Relaxed structures: LiLuTe2

Films of LiLuTe2 with (11-20) faces were cut to different thicknesses. Each has the bulk's composition, and bare surfaces. Indices refer to the conventional cell of the ordered crystal (R-3m). On the cubic axes of the simpler crystal in which Li and Lu aren't told apart, (11-20) is of the type {110}. The in-plane lattice was held at the bulk's, and all atoms relaxed.

The (11-20) surface of LiLuTe2 (R-3m), 6.3 Å film, relaxed in HSE06:
12
Lattice="7.4375 -0.0013 0 -2.4527 6.9811 0 0 0 17.2099" pbc="T T F"
Te 1.408 1.678 6.375
Te 3.577 5.301 6.375
Li -1.226 3.491 6.639
Lu 3.719 -0.001 6.744
Li 0 0 8.605
Te 5.065 1.835 8.605
Lu 2.492 3.49 8.605
Te -0.08 5.144 8.605
Lu 3.719 -0.001 10.466
Li -1.226 3.491 10.571
Te 1.408 1.678 10.834
Te 3.577 5.301 10.834

The (11-20) surface of LiLuTe2 (R-3m), 6.3 Å film, relaxed in PBEsol:
12
Lattice="7.333 0.0001 0 -2.4169 6.8793 0 0 0 17.2099" pbc="T T F"
Te 1.37 1.66 6.397
Te 3.546 5.219 6.397
Li -1.208 3.44 6.588
Lu 3.666 0 6.777
Li 0 0 8.605
Te 5.011 1.819 8.605
Lu 2.458 3.44 8.605
Te -0.095 5.061 8.605
Lu 3.666 0 10.433
Li -1.208 3.44 10.622
Te 1.37 1.66 10.813
Te 3.546 5.219 10.813

The (11-20) surface of LiLuTe2 (R-3m), 6.3 Å film, relaxed in r2SCAN:
12
Lattice="7.4674 0.0071 0 -2.4546 6.9868 0 0 0 17.2099" pbc="T T F"
Te 1.432 1.682 6.373
Te 3.581 5.311 6.373
Li -1.227 3.493 6.614
Lu 3.734 0.004 6.757
Li 0 0 8.605
Te 5.072 1.846 8.605
Lu 2.506 3.497 8.605
Te -0.059 5.148 8.605
Lu 3.734 0.004 10.453
Li -1.227 3.493 10.596
Te 1.432 1.682 10.837
Te 3.581 5.311 10.837

The (11-20) surface of LiLuTe2 (R-3m), 10.5 Å film, relaxed in HSE06:
20
Lattice="7.4375 -0.0013 0 -2.4527 6.9811 0 0 0 21.4197" pbc="T T F"
Te 1.42 1.696 6.253
Te 3.565 5.284 6.253
Li -1.226 3.491 6.733
Lu 3.719 -0.001 6.762
Li 0 0 8.02
Lu 2.492 3.49 8.451
Te 5.04 1.785 8.615
Te -0.055 5.195 8.615
Lu 3.719 -0.001 10.71
Te 1.306 1.773 10.71
Li -1.226 3.491 10.71
Te 3.679 5.207 10.71
Te 5.04 1.785 12.805
Te -0.055 5.195 12.805
Lu 2.492 3.49 12.969
Li 0 0 13.4
Lu 3.719 -0.001 14.658
Li -1.226 3.491 14.687
Te 1.42 1.696 15.167
Te 3.565 5.284 15.167

The (11-20) surface of LiLuTe2 (R-3m), 10.5 Å film, relaxed in PBEsol:
20
Lattice="7.333 0.0001 0 -2.4169 6.8793 0 0 0 21.4197" pbc="T T F"
Te 1.378 1.667 6.323
Te 3.538 5.212 6.323
Li -1.208 3.44 6.718
Lu 3.666 0 6.826
Li 0 0 8.195
Lu 2.458 3.44 8.481
Te 4.979 1.768 8.656
Te -0.063 5.112 8.656
Lu 3.666 0 10.71
Te 1.259 1.738 10.71
Li -1.208 3.44 10.71
Te 3.657 5.142 10.71
Te 4.979 1.768 12.764
Te -0.063 5.112 12.764
Lu 2.458 3.44 12.939
Li 0 0 13.225
Lu 3.666 0 14.594
Li -1.208 3.44 14.702
Te 1.378 1.667 15.096
Te 3.538 5.212 15.096

The (11-20) surface of LiLuTe2 (R-3m), 10.5 Å film, relaxed in r2SCAN:
20
Lattice="7.4674 0.0071 0 -2.4546 6.9868 0 0 0 21.4197" pbc="T T F"
Te 1.441 1.695 6.258
Te 3.572 5.299 6.258
Li -1.227 3.493 6.711
Lu 3.734 0.004 6.775
Li 0 0 8.043
Lu 2.506 3.497 8.446
Te 5.045 1.793 8.616
Te -0.033 5.201 8.616
Lu 3.734 0.004 10.71
Te 1.328 1.78 10.71
Li -1.227 3.493 10.71
Te 3.685 5.214 10.71
Te 5.045 1.793 12.804
Te -0.033 5.201 12.804
Lu 2.506 3.497 12.974
Li 0 0 13.377
Lu 3.734 0.004 14.645
Li -1.227 3.493 14.708
Te 1.441 1.695 15.162
Te 3.572 5.299 15.162

The (11-20) surface of LiLuTe2 (R-3m), 14.7 Å film, relaxed in HSE06:
28
Lattice="7.4375 -0.0013 0 -2.4527 6.9811 0 0 0 25.6296" pbc="T T F"
Te 1.421 1.691 6.208
Te 3.564 5.288 6.208
Li -1.226 3.491 6.732
Lu 3.719 -0.001 6.756
Li 0 0 7.963
Lu 2.492 3.49 8.376
Te 5.03 1.79 8.603
Te -0.045 5.19 8.603
Te 1.278 1.758 10.641
Te 3.706 5.221 10.641
Lu 3.719 -0.001 10.747
Li -1.226 3.491 10.792
Li 0 0 12.815
Te 4.998 1.747 12.815
Lu 2.492 3.49 12.815
Te -0.014 5.233 12.815
Li -1.226 3.491 14.838
Lu 3.719 -0.001 14.883
Te 1.278 1.758 14.988
Te 3.706 5.221 14.988
Te 5.03 1.79 17.027
Te -0.045 5.19 17.027
Lu 2.492 3.49 17.254
Li 0 0 17.667
Lu 3.719 -0.001 18.874
Li -1.226 3.491 18.898
Te 1.421 1.691 19.422
Te 3.564 5.288 19.422

The (11-20) surface of LiLuTe2 (R-3m), 14.7 Å film, relaxed in PBEsol:
28
Lattice="7.333 0.0001 0 -2.4169 6.8793 0 0 0 25.6296" pbc="T T F"
Te 1.382 1.663 6.307
Te 3.534 5.217 6.307
Li -1.208 3.44 6.746
Lu 3.666 0 6.855
Li 0 0 8.155
Lu 2.458 3.44 8.439
Te 4.972 1.772 8.679
Te -0.056 5.107 8.679
Te 1.24 1.726 10.669
Te 3.676 5.153 10.669
Lu 3.666 0 10.778
Li -1.208 3.44 10.81
Li 0 0 12.815
Te 4.938 1.729 12.815
Lu 2.458 3.44 12.815
Te -0.022 5.15 12.815
Li -1.208 3.44 14.819
Lu 3.666 0 14.852
Te 1.24 1.726 14.961
Te 3.676 5.153 14.961
Te 4.972 1.772 16.95
Te -0.056 5.107 16.95
Lu 2.458 3.44 17.191
Li 0 0 17.475
Lu 3.666 0 18.775
Li -1.208 3.44 18.884
Te 1.382 1.663 19.323
Te 3.534 5.217 19.323

The (11-20) surface of LiLuTe2 (R-3m), 14.7 Å film, relaxed in r2SCAN:
28
Lattice="7.4674 0.0071 0 -2.4546 6.9868 0 0 0 25.6296" pbc="T T F"
Te 1.443 1.691 6.211
Te 3.57 5.303 6.211
Li -1.227 3.493 6.708
Lu 3.734 0.004 6.767
Li 0 0 7.982
Lu 2.506 3.497 8.37
Te 5.036 1.798 8.602
Te -0.024 5.196 8.602
Te 1.301 1.767 10.641
Te 3.712 5.227 10.641
Lu 3.734 0.004 10.745
Li -1.227 3.493 10.789
Li 0 0 12.815
Te 5.002 1.749 12.815
Lu 2.506 3.497 12.815
Te 0.011 5.245 12.815
Li -1.227 3.493 14.84
Lu 3.734 0.004 14.884
Te 1.301 1.767 14.989
Te 3.712 5.227 14.989
Te 5.036 1.798 17.028
Te -0.024 5.196 17.028
Lu 2.506 3.497 17.26
Li 0 0 17.648
Lu 3.734 0.004 18.863
Li -1.227 3.493 18.921
Te 1.443 1.691 19.418
Te 3.57 5.303 19.418

The (11-20) surface of LiLuTe2 (R-3m), 18.9 Å film, relaxed in HSE06:
36
Lattice="7.4375 -0.0013 0 -2.4527 6.9811 0 0 0 29.8395" pbc="T T F"
Te 1.422 1.69 6.169
Te 3.563 5.29 6.169
Lu 3.719 -0.001 6.731
Li -1.226 3.491 6.711
Li 0 0 7.919
Lu 2.492 3.49 8.328
Te 5.028 1.79 8.578
Te -0.043 5.19 8.578
Te 1.277 1.759 10.598
Te 3.708 5.221 10.598
Lu 3.719 -0.001 10.739
Li -1.226 3.491 10.795
Li 0 0 12.67
Te 4.989 1.748 12.802
Lu 2.492 3.49 12.754
Te -0.004 5.231 12.802
Lu 3.719 -0.001 14.92
Te 1.249 1.744 14.92
Li -1.226 3.491 14.92
Te 3.736 5.236 14.92
Te 4.989 1.748 17.038
Te -0.004 5.231 17.038
Lu 2.492 3.49 17.086
Li 0 0 17.17
Li -1.226 3.491 19.045
Lu 3.719 -0.001 19.1
Te 1.277 1.759 19.241
Te 3.708 5.221 19.241
Te 5.028 1.79 21.261
Te -0.043 5.19 21.261
Lu 2.492 3.49 21.511
Li 0 0 21.921
Lu 3.719 -0.001 23.108
Li -1.226 3.491 23.129
Te 1.422 1.69 23.67
Te 3.563 5.29 23.67

The (11-20) surface of LiLuTe2 (R-3m), 18.9 Å film, relaxed in PBEsol:
36
Lattice="7.333 0.0001 0 -2.4169 6.8793 0 0 0 29.8395" pbc="T T F"
Te 1.384 1.661 6.301
Te 3.533 5.219 6.301
Li -1.208 3.44 6.758
Lu 3.666 0 6.865
Li 0 0 8.143
Lu 2.458 3.44 8.424
Te 4.97 1.772 8.689
Te -0.054 5.108 8.689
Te 1.239 1.726 10.656
Te 3.677 5.154 10.656
Lu 3.666 0 10.805
Li -1.208 3.44 10.839
Li 0 0 12.727
Te 4.931 1.731 12.837
Lu 2.458 3.44 12.781
Te -0.014 5.149 12.837
Lu 3.666 0 14.92
Te 1.218 1.716 14.92
Li -1.208 3.44 14.92
Te 3.699 5.164 14.92
Te 4.931 1.731 17.003
Te -0.014 5.149 17.003
Li 0 0 17.112
Lu 2.458 3.44 17.059
Lu 3.666 0 19.034
Li -1.208 3.44 19.001
Te 1.239 1.726 19.183
Te 3.677 5.154 19.183
Te 4.97 1.772 21.151
Te -0.054 5.108 21.151
Lu 2.458 3.44 21.416
Li 0 0 21.697
Lu 3.666 0 22.974
Li -1.208 3.44 23.082
Te 1.384 1.661 23.539
Te 3.533 5.219 23.539

The (11-20) surface of LiLuTe2 (R-3m), 18.9 Å film, relaxed in r2SCAN:
36
Lattice="7.4674 0.0071 0 -2.4546 6.9868 0 0 0 29.8395" pbc="T T F"
Te 1.444 1.689 6.172
Te 3.569 5.305 6.172
Lu 3.734 0.004 6.741
Li -1.227 3.493 6.686
Li 0 0 7.936
Lu 2.506 3.497 8.321
Te 5.034 1.798 8.575
Te -0.022 5.196 8.575
Te 1.299 1.767 10.597
Te 3.713 5.227 10.597
Lu 3.734 0.004 10.736
Li -1.227 3.493 10.79
Li 0 0 12.67
Te 4.993 1.75 12.799
Lu 2.506 3.497 12.751
Te 0.02 5.244 12.799
Lu 3.734 0.004 14.92
Te 1.273 1.754 14.92
Li -1.227 3.493 14.92
Te 3.74 5.24 14.92
Te 4.993 1.75 17.04
Te 0.02 5.244 17.04
Lu 2.506 3.497 17.088
Li 0 0 17.169
Li -1.227 3.493 19.049
Lu 3.734 0.004 19.103
Te 1.299 1.767 19.243
Te 3.713 5.227 19.243
Te 5.034 1.798 21.265
Te -0.022 5.196 21.265
Lu 2.506 3.497 21.518
Li 0 0 21.904
Lu 3.734 0.004 23.098
Li -1.227 3.493 23.154
Te 1.444 1.689 23.668
Te 3.569 5.305 23.668
